Orthorhombic Ag4Zn2InGa from first principles

This crystal was built from Ag2ZnIn (I4/mmm) by replacing 50% of the In by Ga in an ordered pattern.

The geometry is from r2SCAN (our DFT code, 500 eV cutoff) under symmetry constraints. Values from the hybrid HSE06 (our DFT code), PBEsol (our DFT code) and the machine-learned potential PET-MAD-S 1.6 follow a separate relaxation.

Computing times, on virtual CPUs of a shared AMD EPYC server
Method | k-points | One run
r2SCAN (our DFT code) | 8×8×7 | 81 s on 1 CPU
PBEsol (our DFT code) | 8×8×7 | 48 s on 1 CPU
SCAN (VASP) | 8×8×7 | not given
OFR2 (VASP) | 8×8×7 | not given
HSE06 (our DFT code) | 7×7×6 | 41 s on 8 CPUs
PET-MAD-S 1.6 | n/a | under 1 s on 1 CPU
One run is the wall time to compute the 8-atom cell from scratch, at fixed geometry with those k-points, plus any analysis of its bands, orbitals and charges, which differs between methods.

HSE06 tends to make a metal's bands too wide and its moments too large, so a GGA is often nearer to measurement. The density of states is a broadened average over interpolated bands, and can be 20% or more from the value at the Fermi level itself.

Property | Method and value
Formation energy (eV/atom) | r2SCAN gives 0.032, HSE06 gives −0.008, PBEsol gives −0.008, PET-MAD-S 1.6 gives 0.013
Volume per atom (Å³) | r2SCAN gives 17.03, HSE06 gives 17.42, PBEsol gives 16.58, PET-MAD-S 1.6 gives 17.12
Bulk modulus (GPa) | HSE06 gives 78, PBEsol gives 96, PET-MAD-S 1.6 gives 73
Density of states within 0.4 eV of E_F (states/eV per atom) | r2SCAN gives 0.28, HSE06 gives 0.24, PBEsol gives 0.28

It has no band gap in r2SCAN. It has none in HSE06 either. Local-orbital PBEsol in the program SIESTA has no result, as it relaxes the crystal to another structure.

At 0 K, r2SCAN finds no imaginary vibration at the zone centre. In r2SCAN it is unstable against its elements.

The crystal is orthorhombic (Cmmm). Its primitive cell in fractional coordinates:
a, b, c = 4.933, 4.933, 5.877 Å; α, β, γ = 90°, 90°, 107.73°
Zn 0 0 0
Zn 0.5 0.5 0.5
Ag 0 0.5 0.756
Ag 0.5 0 0.244
Ag 0 0.5 0.244
Ag 0.5 0 0.756
Ga 0.5 0.5 0
In 0 0 0.5